Relaxed structures: BiNbC2

In BiNbC2 at 1 GPa, every Bi atom was replaced by P or Sb. Each began in the structure of BiNbC2, and the atoms and the lattice relaxed at 1 GPa within its symmetry.

BiNbC2 (P63mc), at 1 GPa, relaxed in PBE+D3(BJ) (our DFT code):
{"group": "P6_3mc", "cell": {"a": 3.454, "c": 14.03}, "sites": [["Bi", "2b", "1/3", "2/3", 0.4504], ["C", "2a", 0, 0, 0.0323], ["C", "2b", "1/3", "2/3", 0.2144], ["Nb", "2a", 0, 0, 0.1789]]}

BiNbC2 (P63mc), at 1 GPa, relaxed in LDA (GPAW):
{"group": "P6_3mc", "cell": {"a": 3.411, "c": 14.107}, "sites": [["Bi", "2b", "1/3", "2/3", 0.453], ["C", "2a", 0, 0, 0.0331], ["C", "2b", "1/3", "2/3", 0.2122], ["Nb", "2a", 0, 0, 0.1777]]}

BiNbC2 (P63mc), at 1 GPa, relaxed in r2SCAN+D3(BJ) (our DFT code):
{"group": "P6_3mc", "cell": {"a": 3.454, "c": 14.419}, "sites": [["Bi", "2b", "1/3", "2/3", 0.4552], ["C", "2a", 0, 0, 0.0335], ["C", "2b", "1/3", "2/3", 0.2103], ["Nb", "2a", 0, 0, 0.1771]]}

PNbC2 (P63mc), at 1 GPa, relaxed in PBE+D3(BJ) (our DFT code):
{"group": "P6_3mc", "cell": {"a": 3.005, "c": 11.662}, "sites": [["C", "2a", 0, 0, 0.4874], ["C", "2b", "1/3", "2/3", 0.2803], ["Nb", "2a", 0, 0, 0.1784], ["P", "2b", "1/3", "2/3", 0.43]]}

PNbC2 (P63mc), at 1 GPa, relaxed in LDA (GPAW):
{"group": "P6_3mc", "cell": {"a": 2.991, "c": 11.566}, "sites": [["C", "2a", 0, 0, 0.4877], ["C", "2b", "1/3", "2/3", 0.2792], ["Nb", "2a", 0, 0, 0.1788], ["P", "2b", "1/3", "2/3", 0.4302]]}

SbNbC2 (P63mc), at 1 GPa, relaxed in PBE+D3(BJ) (our DFT code):
{"group": "P6_3mc", "cell": {"a": 3.379, "c": 14.194}, "sites": [["C", "2a", 0, 0, 0.0289], ["C", "2b", "1/3", "2/3", 0.2148], ["Nb", "2a", 0, 0, 0.1768], ["Sb", "2b", "1/3", "2/3", 0.4556]]}

SbNbC2 (P63mc), at 1 GPa, relaxed in LDA (GPAW):
{"group": "P6_3mc", "cell": {"a": 3.339, "c": 14.295}, "sites": [["C", "2a", 0, 0, 0.0299], ["C", "2b", "1/3", "2/3", 0.2124], ["Nb", "2a", 0, 0, 0.1754], ["Sb", "2b", "1/3", "2/3", 0.4583]]}

SbNbC2 (P63mc), at 1 GPa, relaxed in r2SCAN+D3(BJ) (our DFT code):
{"group": "P6_3mc", "cell": {"a": 3.384, "c": 14.614}, "sites": [["C", "2a", 0, 0, 0.0306], ["C", "2b", "1/3", "2/3", 0.21], ["Nb", "2a", 0, 0, 0.1749], ["Sb", "2b", "1/3", "2/3", 0.4605]]}
